Computed properties of Hg2Cd2S2TeSe (P1)

This crystal was modelled from MgCdSTe (R3m; itself made from CdTe by substitution) by replacing Mg by Hg, then making a 1 + 1 superlattice of Te and Se (0001) planes, then rearranging the Se and Te atoms into a pattern of space group P1.

r2SCAN: meta-GGA DFT (VASP), gave the structure
HSE06: hybrid DFT (VASP), at the r2SCAN geometry

Computing times, on virtual CPUs of a shared Intel Xeon server
Method | k-points | One run
r2SCAN (VASP) | 3×3×2 | not given
r2SCAN (GPAW) | 3×3×2 | 42 min on 8 CPUs
SCAN0 (VASP) | 2×2×1 | not given
HSE06 (VASP) | 2×2×1 | not given
One run is the wall time to compute the 24-atom cell from scratch, at fixed geometry with those k-points, plus any analysis of its bands, orbitals and charges, which differs between methods.

Spin-orbit coupling is left out of the properties listed below, though the crystal holds Hg and Te. The formation energy's elemental references include the S8 molecule.

Property | Method and value
Band gap (eV) | r2SCAN gives 0.00, HSE06 gives 0.42
Formation energy (eV/atom) | r2SCAN gives −0.431
Volume per atom (Å³) | r2SCAN gives 28.95

It has no band gap in r2SCAN. SCAN0 typically makes a semiconductor's gap 0.7 eV too wide. The hybrid SCAN0 in the program VASP disagrees on the band gap, giving 1.11 eV.

At 0 K, the machine-learned potential PET-OMAD-S finds no imaginary vibration at the zone centre. In r2SCAN another ordering, of space group Cm, lies 6 meV/atom lower.

The crystal is triclinic (P1). Its primitive cell in fractional coordinates:
a, b, c = 7.517, 7.512, 14.424 Å; α, β, γ = 79.96°, 94.98°, 119.96°
Hg 0.0024 0.4914 0.4932
Hg 0.3462 0.1783 0.4957
Hg 0.6519 0.8354 0.4926
Hg 0.3298 0.9143 0.2592
Hg 0.669 0.5822 0.2602
Hg 0.0015 0.2437 0.2602
S 0.3357 0.7333 0.8085
S 0.6611 0.3918 0.8088
S 0.0025 0.0668 0.8078
S 0.0015 0.5607 0.3135
S 0.3365 0.2301 0.3149
S 0.6621 0.896 0.3131
Cd 0.3359 0.6883 0.9879
Cd 0.6468 0.3174 0.988
Cd 0.0176 0.0069 0.9867
Cd 0.3335 0.4174 0.7544
Cd 0.668 0.082 0.7544
Cd 0.9976 0.7431 0.7634
Se 0.3337 0.4779 0.566
Se 0.6694 0.1457 0.566
Se 0.3309 0.9765 0.0657
Te 0.9973 0.8103 0.5653
Te 0.669 0.6466 0.0621
Te 0 0.3138 0.0622